Crystal record: Bi4S4ICl3 (P3m1)

This crystal was derived from BiSBr (P3m1) by replacing Br by Cl, then replacing 25% of the Cl by I in an ordered pattern.

Method
Structure relaxed by r2SCAN+D3(BJ) in our DFT code. Relaxed separately: the hybrid HSE06+D3(BJ) (our DFT code) and rVV10 (our DFT code).

Computing times, on virtual CPUs of a shared AMD EPYC server
Method | k-points | One run
r2SCAN+D3(BJ) (our DFT code) | 5×4×4 | 73 s on 1 CPU
rVV10 (our DFT code) | 5×4×4 | 41 s on 1 CPU
r2SCAN+D4 (VASP) | 5×4×4 | not given
HSEsol (our DFT code) | 3×2×2 | 70 s on 1 CPU
HSE06+D3(BJ) (our DFT code) | 3×2×2 | 78 s on 1 CPU
One run is the wall time to compute the 12-atom cell from scratch, at fixed geometry with those k-points, plus any analysis of its bands, orbitals and charges, which differs between methods. Semilocal runs correct the energies, forces and stresses of HSE06+D3(BJ) (our DFT code) for a coarse k-mesh, and a single run's time leaves them out.

Spin-orbit coupling is left out of the properties listed below, though the crystal holds Bi and I. The formation energy's elemental references include the I2 molecule and the S8 molecule. HSE06+D3(BJ) (our DFT code): In tests on layered crystals, this functional made a layer's own lattice about 1% too small, and put the layers about 3% too close. The HSE06+D3(BJ) k-mesh is coarse, which can put its gap about 0.05 eV off.

Structure
{"space_group": "P3m1 (No. 156)", "abc_angstrom": [8.091, 8.091, 6.306], "angles": [90, 90, 120], "sites": [["S", "3d", 0.3441, 0.172, 0.217], ["S", "1b", 0.3333, 0.6667, 0.231], ["I", "1a", 0, 0, 0.6571], ["Cl", "3d", 0.0148, 0.5074, 0.718], ["Bi", "3d", 0.1685, 0.3371, 0.0042], ["Bi", "1c", 0.6667, 0.3333, 0.9834]]}

Properties
Property | r2SCAN+D3(BJ) | HSE06+D3(BJ) | rVV10
Band gap (eV) | 1.95 | 2.27 | 1.47
Formation energy (eV/atom) | −0.758 | −0.711 | −0.761
Volume per atom (Å³) | 29.80 | 28.17 | 30.07
Bulk modulus (GPa) | n/a | 26 | 24

In r2SCAN+D3(BJ) the gap is indirect; the valence edge is mainly S p; the conduction edge is mainly Bi p.

Experiment
A sample of this composition has been made, with a cell that fits Pnma (Schultz et al., 2014).

Stability
At 0 K, r2SCAN+D3(BJ) finds no imaginary vibration at the zone centre. Its r2SCAN+D3(BJ) energy of mixing from BiSCl and BiSI in the P3m1 structure is +4 meV/atom.